Relaxed structures: NbW2MoSe8

One point defect at a time was put into NbW2MoSe8: Se-on-W antisite (site 1 of 2); Mo-on-W antisite (site 1 of 2). The perfect cell has 24 atoms. Its lattice was held, and the atoms relaxed.

A neutral Se-on-W antisite (site 1 of 2) in NbW2MoSe8 (Pmm2), 24-atom cell, relaxed in PBE+D3(BJ) (GPAW):
24
Lattice="-6.6283 0 0 3.3141 0 5.7423 0 12.6201 0" pbc="T T T"
Se -5.032 1.646 0.907
Se -5.032 10.971 0.907
Nb -5.009 6.309 0.994
Nb -1.651 6.309 0.981
Se -1.758 1.749 1.056
Se -1.758 10.868 1.056
Se -3.33 4.61 1.93
Se -0.015 4.578 1.936
Se -3.33 8.007 1.93
Se -0.015 8.039 1.936
Mo -3.383 12.619 1.869
Mo -0.096 12.619 1.922
Se -3.273 1.765 3.676
Se -3.273 10.853 3.676
Se -0.042 1.644 3.793
W -3.327 6.309 3.814
W -0.011 6.309 3.789
Se -0.042 10.973 3.793
W -1.686 12.619 4.67
Se -1.664 4.643 4.767
Se 1.639 4.639 4.765
Se -1.664 7.974 4.767
Se 1.639 7.978 4.765
Se 2.276 12.619 5.135

A neutral Mo-on-W antisite (site 1 of 2) in NbW2MoSe8 (Pmm2), 24-atom cell, relaxed in PBE+D3(BJ) (GPAW):
{"group": "Amm2", "cell": {"a": 12.62, "b": 6.628, "c": 11.485}, "sites": [["Mo", "2a", 0, 0, 0.6671], ["Mo", "4d", 0, 0.2493, 0.9165], ["Nb", "2b", 0.5, 0, 0.3368], ["Nb", "2b", 0.5, 0, 0.8369], ["Se", "4c", 0.1316, 0, 0.3334], ["Se", "4c", 0.1317, 0, 0.8333], ["Se", "4c", 0.3683, 0, 0.1652], ["Se", "4c", 0.3683, 0, 0.6652], ["Se", "8f", 0.1316, 0.2498, 0.5833], ["Se", "8f", 0.3639, 0.25, 0.918], ["W", "2a", 0, 0, 0.1666], ["W", "4e", 0.5, 0.25, 0.5801]]}
